Monoclinic Ta3Nb3SbAs2P3 from first principles

Ta3Nb3SbAs2P3 was derived from TaNbAsP (Cm; itself made from NbP by substitution) by replacing 33.3% of the As by Sb in an ordered pattern.

Structure relaxed by PBE in the program VASP. Relaxed separately: the machine-learned potential PET-OMat-S and LAK (VASP).

Computing times, on virtual CPUs of a shared server
Method | k-points | One run
PBE (VASP) | 9×9×3 | 3 min on 6 CPUs
LAK (VASP) | 9×9×3 | 2.3 min on 16 CPUs
HSE06 (VASP) | 5×5×2 | 24 min on 16 CPUs
PET-OMat-S | n/a | under 1 s on 1 CPU
One run is the wall time to compute the 12-atom cell from scratch, at fixed geometry with those k-points, plus any analysis of its bands, orbitals and charges, which differs between methods.

The density of states is a broadened average over interpolated bands, and can be 20% or more from the value at the Fermi level itself. The formation energy's elemental references include orthorhombic P.

The crystal is monoclinic (Cm). Its primitive cell in extended XYZ format, in Å:
12
Lattice="-3.43 0 0 1.715 6.0986 0.0313 0 -2.9538 -9.9706" pbc="T T T"
P -1.715 2.296 -9.643
P -1.715 -0.111 -7.166
P -1.715 0.798 -3.892
Sb -1.715 1.996 -0.562
As -1.715 3.149 -6.312
As -1.715 4.182 -3.071
Nb 0 3.627 -8.223
Nb -1.715 -1.453 -5.033
Nb 0 2.235 -2.7
Ta 0 0.529 -8.943
Ta 0 1.215 -5.775
Ta 0 5.568 -1.623

At 0 K, PET-OMat-S finds no imaginary vibration in a supercell of 24 atoms. Its PBE energy of mixing from TaNbAsP and TaNbSbP in the Cm structure is +7 meV/atom.

Formation energy (eV/atom): PBE gives −0.675, PET-OMat-S gives −0.649
Volume per atom (Å³): PBE gives 17.35, PET-OMat-S gives 17.44, LAK gives 17.78
Bulk modulus (GPa): PET-OMat-S gives 172
Density of states within 0.4 eV of E_F (states/eV per atom): PBE gives 0.29, LAK gives 0.26

It has no band gap in PBE, and the states at the Fermi level are mainly Nb d and Ta d.